Relaxed structures: GaBP2

In GaBP2, every Ga atom was replaced by Al, In or Sb. Each began in the structure of GaBP2, and the atoms and the lattice relaxed within its symmetry.

SbBP2 (P3m1), unstable to distortion according to a learned potential, relaxed in PBE (VASP):
{"group": "P3m1", "cell": {"a": 3.417, "c": 7.754}, "sites": [["B", "1a", 0, 0, 0.9785], ["P", "1a", 0, 0, 0.7164], ["P", "1c", "2/3", "1/3", 0.0476], ["Sb", "1c", "2/3", "1/3", 0.5075]]}
